Relaxed structures: SrPbHfTiO6

Biaxial strain was applied to SrPbHfTiO6 in the (001) plane. Positive strain is tensile. Indices refer to the conventional cell of the ordered crystal (Pmmm). On the tetragonal axes of the simpler crystal in which Pb and Sr aren't told apart, (001) is of the type {100}. The atoms and the rest of the lattice relaxed, so that the only stress is the imposed one.

SrPbHfTiO6 (Pmmm), -3% biaxial strain in the (001) plane, relaxed in PBEsol (VASP):
{"group": "Pmmm", "cell": {"a": 3.91, "b": 5.466, "c": 5.793}, "sites": [["Hf", "1g", 0, 0.5, 0.5], ["O", "1b", 0.5, 0, 0], ["O", "1h", 0.5, 0.5, 0.5], ["O", "4u", 0, 0.2473, 0.2393], ["Pb", "1d", 0.5, 0, 0.5], ["Sr", "1f", 0.5, 0.5, 0], ["Ti", "1a", 0, 0, 0]]}

SrPbHfTiO6 (Pmmm), -1.5% biaxial strain in the (001) plane, relaxed in PBEsol (VASP):
{"group": "Pmmm", "cell": {"a": 3.97, "b": 5.551, "c": 5.728}, "sites": [["Hf", "1g", 0, 0.5, 0.5], ["O", "1b", 0.5, 0, 0], ["O", "1h", 0.5, 0.5, 0.5], ["O", "4u", 0, 0.2468, 0.2396], ["Pb", "1d", 0.5, 0, 0.5], ["Sr", "1f", 0.5, 0.5, 0], ["Ti", "1a", 0, 0, 0]]}

SrPbHfTiO6 (Pmmm), +1.5% biaxial strain in the (001) plane, relaxed in PBEsol (VASP):
{"group": "Pmmm", "cell": {"a": 4.091, "b": 5.603, "c": 5.72}, "sites": [["Hf", "1a", 0, 0, 0], ["O", "1b", 0.5, 0, 0], ["O", "1h", 0.5, 0.5, 0.5], ["O", "4u", 0, 0.2596, 0.2541], ["Pb", "1d", 0.5, 0, 0.5], ["Sr", "1f", 0.5, 0.5, 0], ["Ti", "1g", 0, 0.5, 0.5]]}

SrPbHfTiO6 (Pmmm), +3% biaxial strain in the (001) plane, relaxed in PBEsol (VASP):
{"group": "Pmmm", "cell": {"a": 4.152, "b": 5.545, "c": 5.804}, "sites": [["Hf", "1a", 0, 0, 0], ["O", "1b", 0.5, 0, 0], ["O", "1h", 0.5, 0.5, 0.5], ["O", "4u", 0, 0.2592, 0.2545], ["Pb", "1d", 0.5, 0, 0.5], ["Sr", "1f", 0.5, 0.5, 0], ["Ti", "1g", 0, 0.5, 0.5]]}

SrPbHfTiO6 (Pmmm), +3% biaxial strain in the (001) plane, other dimensions held, relaxed in PBEsol (VASP):
{"group": "Pmmm", "cell": {"a": 4.152, "b": 5.664, "c": 5.804}, "sites": [["Hf", "1a", 0, 0, 0], ["O", "1b", 0.5, 0, 0], ["O", "1h", 0.5, 0.5, 0.5], ["O", "4u", 0, 0.2592, 0.2541], ["Pb", "1d", 0.5, 0, 0.5], ["Sr", "1f", 0.5, 0.5, 0], ["Ti", "1g", 0, 0.5, 0.5]]}
